Relaxed structures: NbVP

One point defect at a time was put into NbVP: Nb-on-V antisite; Nb vacancy. The perfect cell has 27 atoms. Its lattice was held, and the atoms relaxed.

A neutral Nb-on-V antisite in NbVP (P31m), 27-atom cell, relaxed in r2SCAN:
27
Lattice="6.5664 0 -3.3463 3.2832 -5.6866 3.3463 -3.2832 -5.6866 -3.3463" pbc="T T T"
V 4.101 -7.134 -5.04
V 1.624 -5.687 -4.99
V 4.101 -4.24 -5.04
Nb 1.951 -8.017 -3.357
Nb -0.654 -5.687 -3.36
P 3.339 -5.687 -3.386
Nb 1.951 -3.356 -3.357
Nb 5.219 -9.076 -3.34
Nb 5.933 -5.687 -3.334
Nb 5.219 -2.297 -3.34
V 0.835 -9.94 -1.652
P 3.282 -9.478 -1.667
P -0.041 -7.624 -1.671
P 6.569 -7.576 -1.678
V 4.132 -7.127 -1.676
Nb 1.626 -5.687 -1.68
V 4.132 -4.247 -1.676
P 6.569 -3.798 -1.678
P -0.041 -3.749 -1.671
P 3.282 -1.895 -1.667
V 0.835 -1.433 -1.652
Nb 1.947 -8.003 0.006
P 3.352 -5.687 0.032
Nb 5.978 -5.687 0.005
P 9.825 -5.687 0.004
Nb 1.947 -3.37 0.006
V 1.635 -5.687 1.646

A neutral Nb-on-V antisite in NbVP (P31m), 27-atom cell, relaxed in PBEsol:
27
Lattice="6.5312 0 -3.3164 3.2656 -5.6562 3.3164 -3.2656 -5.6562 -3.3164" pbc="T T T"
V 4.079 -7.096 -4.997
V 4.079 -4.216 -4.997
V 1.615 -5.656 -4.943
P 3.322 -5.656 -3.356
Nb 5.19 -9.029 -3.311
Nb 1.944 -7.973 -3.324
Nb -0.653 -5.656 -3.327
Nb 5.9 -5.656 -3.307
Nb 1.944 -3.339 -3.324
Nb 5.19 -2.283 -3.311
P 3.266 -9.428 -1.65
P -0.041 -7.584 -1.656
P 6.534 -7.535 -1.664
V 4.11 -7.089 -1.662
Nb 1.615 -5.656 -1.665
V 4.11 -4.223 -1.662
P 6.534 -3.777 -1.664
P -0.041 -3.729 -1.656
P 3.266 -1.884 -1.65
V 0.831 -9.886 -1.637
V 0.831 -1.426 -1.637
Nb 1.939 -7.958 0.005
P 3.335 -5.656 0.031
Nb 5.944 -5.656 0.006
P 9.769 -5.656 0.003
Nb 1.939 -3.355 0.005
V 1.625 -5.656 1.628

A neutral Nb vacancy in NbVP (P31m), 27-atom cell, relaxed in r2SCAN:
26
Lattice="6.5664 0 -3.3463 3.2832 -5.6866 3.3463 -3.2832 -5.6866 -3.3463" pbc="T T T"
V 4.139 -7.109 -4.995
V 1.631 -5.687 -4.998
V 4.139 -4.264 -4.995
Nb 5.222 -9.067 -3.358
Nb -0.604 -5.687 -3.358
Nb 5.222 -2.306 -3.358
Nb 1.963 -8 -3.348
P 3.304 -5.687 -3.324
Nb 1.963 -3.373 -3.348
P 3.289 -9.477 -1.683
P 6.549 -7.57 -1.715
V 4.132 -7.118 -1.662
V 1.595 -5.687 -1.677
V 8.158 -5.687 -1.686
V 4.132 -4.255 -1.662
P 6.549 -3.803 -1.715
P 3.289 -1.896 -1.683
P -0.004 -7.548 -1.625
P -0.004 -3.826 -1.625
Nb 1.973 -8.053 0.007
P 3.233 -5.687 -0.007
Nb 5.939 -5.687 -0.007
P 9.845 -5.687 -0.002
Nb 1.973 -3.32 0.007
V 4.103 -7.126 1.649
V 4.103 -4.248 1.649

A neutral Nb vacancy in NbVP (P31m), 27-atom cell, relaxed in PBEsol:
26
Lattice="6.5312 0 -3.3164 3.2656 -5.6562 3.3164 -3.2656 -5.6562 -3.3164" pbc="T T T"
V 4.113 -7.073 -4.953
V 1.62 -5.656 -4.951
V 4.113 -4.239 -4.953
Nb 5.19 -9.023 -3.329
Nb 1.952 -7.958 -3.317
Nb -0.603 -5.656 -3.321
P 3.281 -5.656 -3.295
Nb 1.952 -3.354 -3.317
Nb 5.19 -2.289 -3.329
P 3.272 -9.43 -1.667
P 6.512 -7.522 -1.712
V 1.589 -5.656 -1.661
V 8.117 -5.656 -1.675
P 6.512 -3.79 -1.712
P 3.272 -1.883 -1.667
P -0.005 -7.502 -1.599
V 4.108 -7.084 -1.647
V 4.108 -4.228 -1.647
P -0.005 -3.81 -1.599
Nb 1.97 -8.008 0.007
P 3.223 -5.656 -0.007
Nb 5.913 -5.656 -0.01
P 9.787 -5.656 -0.005
Nb 1.97 -3.305 0.007
V 4.086 -7.087 1.636
V 4.086 -4.225 1.636
